Magnetic moments of Nb3Cr3C (Fd-3m)

The starting structure is Materials Project mp-17768.

VASP relaxed the atoms and the lattice in PBE, with PBE PAW potentials (C, Cr_pv, Nb_pv), a 520 eV cutoff, Gaussian smearing of 0.1 eV and 4×4×4 k-points along the computed cell's own vectors. The spins are collinear and spin–orbit coupling is left out, so no moment has an orbital part. An atom's moment is the part within a sphere round it, so the atoms' moments needn't add up to the cell's.

Computing times, on virtual CPUs of a shared Intel Xeon server
Method | k-points | Work | Runs | Total CPU time
PBE (VASP) | 4×4×4 | 1 cell of 28 atoms, relaxed | 4 | 4.8 h
A total includes any relaxation, mostly from another method's geometry, and further runs for band edges, spin states, other properties or references, whose cells and meshes can differ.

The PBE formation energy is against the pure elements, each relaxed by the same method, and has no fitted corrections. In a test on known compounds, such values lay typically 0.05 eV per atom from measured enthalpies, and over 0.18 in one case of ten. It doesn't show whether the crystal is stable against other compounds.

The crystal is cubic (Fd-3m). Its 28-atom cell in POSCAR format:
Nb3Cr3C
1.0
0 5.7792 5.7792
5.7792 0 5.7792
5.7792 5.7792 0
C Cr Nb
4 12 12
Direct
0.625 0.625 0.125
0.125 0.625 0.625
0.625 0.125 0.625
0.625 0.625 0.625
0.125 0.125 0.625
0.2352 0.9216 0.9216
0.9216 0.2352 0.9216
0.3284 0.3284 0.3284
0.3284 0.0148 0.3284
0.3284 0.3284 0.0148
0.0148 0.3284 0.3284
0.9216 0.9216 0.9216
0.125 0.625 0.125
0.625 0.125 0.125
0.125 0.125 0.125
0.9216 0.9216 0.2352
0.5576 0.5576 0.9424
0.9424 0.9424 0.5576
0.6924 0.6924 0.3076
0.3076 0.6924 0.6924
0.6924 0.3076 0.3076
0.3076 0.3076 0.6924
0.5576 0.9424 0.5576
0.3076 0.6924 0.3076
0.9424 0.5576 0.9424
0.9424 0.5576 0.5576
0.6924 0.3076 0.6924
0.5576 0.9424 0.9424

Spin moments in μB, in the same order of atoms:
PBE: 0.00 0.00 0.00 0.00 0.00 0.00 0.00 0.00 0.00 0.00 0.00 0.00 0.00 0.00 0.00 0.00 0.00 0.00 0.00 0.00 0.00 0.00 0.00 0.00 0.00 0.00 0.00 0.00

Net spin moment of the 28-atom cell: PBE gives 0.00 μB
Formation energy: PBE gives −0.179 eV/atom
Volume: PBE gives 13.79 Å³ per atom

In PBE the state given has no atom with a moment of 0.1 μB or more, and no gap or one of under 0.1 eV. Its spins started with sizes of 3 μB on Cr. The crystal was first relaxed from a start with parallel spins, and two other patterns of signs were then tried at that geometry. Both ended with much the same moments as the first. An order that wasn't tried may lie lower. The relaxation kept the symmetry of the atoms and their starting spins. Any distortions of under 0.02 Å were then averaged out.